Relaxed structures: Cu4OS

A uniaxial stress strained Cu4OS along [111]. Positive strain is tensile. The atoms and the rest of the lattice relaxed, so that the only stress is the imposed one.

Cu4OS (P-43m), -2% uniaxial strain along [111], relaxed in PBEsol (VASP):
{"group": "R3m", "cell": {"a": 6.484, "c": 7.707}, "sites": [["Cu", "3a", 0, 0, 0.7332], ["Cu", "9b", 0.1775, 0.355, 0.089], ["O", "3a", 0, 0, 0.495], ["S", "3a", 0, 0, 0.0049]]}

Cu4OS (P-43m), -1% uniaxial strain along [111], relaxed in PBEsol (VASP):
{"group": "R3m", "cell": {"a": 6.454, "c": 7.786}, "sites": [["Cu", "3a", 0, 0, 0.7334], ["Cu", "9b", 0.1776, 0.3552, 0.0889], ["O", "3a", 0, 0, 0.4975], ["S", "3a", 0, 0, 0.0025]]}

Cu4OS (P-43m), +1% uniaxial strain along [111], relaxed in PBEsol (VASP):
{"group": "R3m", "cell": {"a": 6.388, "c": 7.943}, "sites": [["Cu", "3a", 0, 0, 0.2664], ["Cu", "9b", 0.022, 0.511, 0.2445], ["O", "3a", 0, 0, 0.4977], ["S", "3a", 0, 0, 0.0025]]}

Cu4OS (P-43m), +2% uniaxial strain along [111], relaxed in PBEsol (VASP):
{"group": "R3m", "cell": {"a": 6.355, "c": 8.022}, "sites": [["Cu", "3a", 0, 0, 0.266], ["Cu", "9b", 0.0223, 0.5112, 0.2448], ["O", "3a", 0, 0, 0.495], ["S", "3a", 0, 0, 0.0047]]}

Cu4OS (P-43m), +2% uniaxial strain along [111], other dimensions held, relaxed in PBEsol (VASP):
{"group": "R3m", "cell": {"a": 6.421, "c": 8.022}, "sites": [["Cu", "3a", 0, 0, 0.2664], ["Cu", "9b", 0.0223, 0.5112, 0.2446], ["O", "3a", 0, 0, 0.4969], ["S", "3a", 0, 0, 0.0031]]}
